Magnetic moments of RbLi2CrO3 (Cmcm)

The starting structure is that of KNa2GaO3 (Pnma), with Ga replaced by Cr, K replaced by Rb, and Na replaced by Li.

Method
VASP relaxed the atoms and the lattice in PBE+U, with PBE PAW potentials (Li_sv, O, Cr_pv, Rb_sv), a 520 eV cutoff, Gaussian smearing of 0.05 eV, U = 3.7 eV on Cr d and 4×4×3 k-points along the computed cell's own vectors. r2SCAN was run once at that geometry, with no U, from the same starting spins. Its potential for Cr has the 3p shell in the core. The spins are collinear and spin–orbit coupling is left out, so no moment has an orbital part. An atom's moment is the part within a sphere round it, so the atoms' moments needn't add up to the cell's. In a test, such moments on V to Ni lay typically 0.2 to 0.4 μB from measured ordered moments. In a test, a search of spin orders like the one below ended with antiparallel spins for three in four known antiferromagnets, and with parallel ones for seven in eight ferromagnets.

Computing times, on virtual CPUs of a shared server
Method | k-points | Work | Runs | Total CPU time
PBE+U (VASP) | 4×4×3 | 1 cell of 28 atoms, relaxed | 6 | 2.8 h
r2SCAN (VASP) | 4×4×3 | 1 cell of 28 atoms, fixed geometry | 1 | 74 min
A total includes any relaxation, mostly from another method's geometry, and further runs for band edges, spin states, other properties or references, whose cells and meshes can differ.

A machine-learned potential finds that the relaxed structure, once disturbed, distorts and gains about 50 meV per atom or more. The PBE+U formation energy is against the pure elements, each relaxed by the same method but with no U on Cr. It includes the fitted corrections of Wang et al. (2021) that the Materials Project uses: −0.687 eV for each O and −1.999 eV for each Cr. In a test on known compounds, such values lay typically 0.05 eV per atom from measured enthalpies, and over 0.18 in one case of ten. It doesn't show whether the crystal is stable against other compounds.

Results
Property | Method and value
Net spin moment of the 28-atom cell | PBE+U gives 12.00 μB, r2SCAN gives 12.00 μB
Formation energy | PBE+U gives −1.858 eV/atom
Volume | PBE+U gives 13.31 Å³ per atom

In PBE+U the state given has parallel spins, and a gap at the computed k-points. Its spins started with sizes of 4 μB on Cr. The crystal was first relaxed from a start with parallel spins, and two other patterns of signs were then tried at that geometry. The first state is the one given. The nearest other had antiparallel spins that cancel, and lay 2 meV per atom of Cr above it. So small a difference leaves the true order open. The relaxation kept the symmetry of the atoms and their starting spins. Any distortions of under 0.02 Å were then averaged out. The crystal started in the space group Pnma and ended in Cmcm.

Structure
The crystal is orthorhombic, Cmcm (No. 63), with a = 8.825 Å, b = 6.787 Å, c = 6.223 Å. These and the sites are of the conventional cell, and the computed one has 28 atoms.

Element | Site | Position | Spin moment in PBE+U (μB) | Spin moment in r2SCAN (μB)
Li | 8e | 0.2295, 0, 0 | 0.00 | 0.00
O | 8g | 0.3200, 0.1677, 1/4 | −0.05 | −0.01
O | 4a | 0, 0, 0 | −0.08 | −0.04
Cr | 4c | 0, 0.1860, 3/4 | 3.04 | 2.89
Rb | 4c | 0, 0.3251, 1/4 | 0.01 | 0.01